YNi2Ge (Pnma)

The starting structure is that of YPd2Si (Pnma), with Pd replaced by Ni, and Si replaced by Ge.

VASP relaxed the atoms and the lattice in PBE, with PBE PAW potentials (Ni_pv, Ge_d, Y_sv), a 520 eV cutoff, Gaussian smearing of 0.1 eV and 4×4×5 k-points along the computed cell's own vectors. The spins are collinear and spin–orbit coupling is left out, so no moment has an orbital part. An atom's moment is the part within a sphere round it, so the atoms' moments needn't add up to the cell's.

Computing times, on virtual CPUs of a shared Intel Xeon server
Method | k-points | Work | Runs | Total CPU time
PBE (VASP) | 4×4×5 | 1 cell of 16 atoms, relaxed | 5 | 3.8 h
A total includes any relaxation, mostly from another method's geometry, and further runs for band edges, spin states, other properties or references, whose cells and meshes can differ.

The PBE formation energy is against the pure elements, each relaxed by the same method, and has no fitted corrections. In a test on known compounds, such values lay typically 0.05 eV per atom from measured enthalpies, and over 0.18 in one case of ten. It doesn't show whether the crystal is stable against other compounds.

Property | Method and value
Net spin moment of the 16-atom cell | PBE gives 0.00 μB
Formation energy | PBE gives −0.629 eV/atom
Volume | PBE gives 15.95 Å³ per atom

In PBE the state given has no atom with a moment of 0.1 μB or more, and no gap or one of under 0.1 eV. Its spins started with sizes of 1.5 μB on Ni. The crystal was first relaxed from a start with parallel spins, and two other patterns of signs were then tried at that geometry. Both ended with much the same moments as the first. An order that wasn't tried may lie lower. The relaxation kept the symmetry of the atoms and their starting spins. Any distortions of under 0.02 Å were then averaged out.

The crystal is orthorhombic (Pnma). Its 16-atom cell in POSCAR format:
YNi2Ge
1.0
7.14 0 0
0 6.504 0
0 0 5.4958
Ni Ge Y
8 4 4
Direct
0.6733 0.5575 0.0845
0.6733 0.9425 0.0845
0.1733 0.5575 0.4155
0.3267 0.4425 0.9155
0.8267 0.4425 0.5845
0.3267 0.0575 0.9155
0.1733 0.9425 0.4155
0.8267 0.0575 0.5845
0.8763 0.75 0.3474
0.1237 0.25 0.6526
0.6237 0.25 0.8474
0.3763 0.75 0.1526
0.9693 0.25 0.1527
0.4693 0.25 0.3473
0.5307 0.75 0.6527
0.0307 0.75 0.8473

Spin moments in μB, in the same order of atoms:
PBE: 0.00 0.00 0.00 0.00 0.00 0.00 0.00 0.00 0.00 0.00 0.00 0.00 0.00 0.00 0.00 0.00